Relaxed structures: Zr3Nb2O10

In Zr3Nb2O10, every Nb atom was replaced by Si or Hf. Each began in the structure of Zr3Nb2O10, and the atoms and the lattice relaxed within its symmetry.

Zr3Nb2O10 (C2/m), unstable to distortion according to a learned potential, relaxed in r2SCAN (VASP):
{"group": "C2/m", "cell": {"a": 11.842, "b": 3.575, "c": 8.738, "beta": 119.74}, "sites": [["Nb", "4i", 0.1005, 0.5, 0.9019], ["O", "4i", 0.0023, 0, 0.7558], ["O", "4i", 0.098, 0.5, 0.1443], ["O", "4i", 0.0997, 0.5, 0.6534], ["O", "4i", 0.2, 0, 0.5501], ["O", "4i", 0.2004, 0, 0.0448], ["Zr", "2c", 0, 0, 0.5], ["Zr", "4i", 0.1996, 0, 0.297]]}

Zr3Si2O10 (C2/m), relaxed in r2SCAN (VASP):
{"group": "C2/m", "cell": {"a": 15.082, "b": 3.438, "c": 7.739, "beta": 118.9}, "sites": [["O", "4i", 0.0453, 0, 0.7886], ["O", "4i", 0.0946, 0.5, 0.5111], ["O", "4i", 0.1102, 0.5, 0.1627], ["O", "4i", 0.2011, 0, 0.4279], ["O", "4i", 0.2408, 0, 0.8765], ["Si", "4i", 0.1646, 0.5, 0.4007], ["Zr", "2c", 0, 0, 0.5], ["Zr", "4i", 0.1654, 0, 0.0451]]}
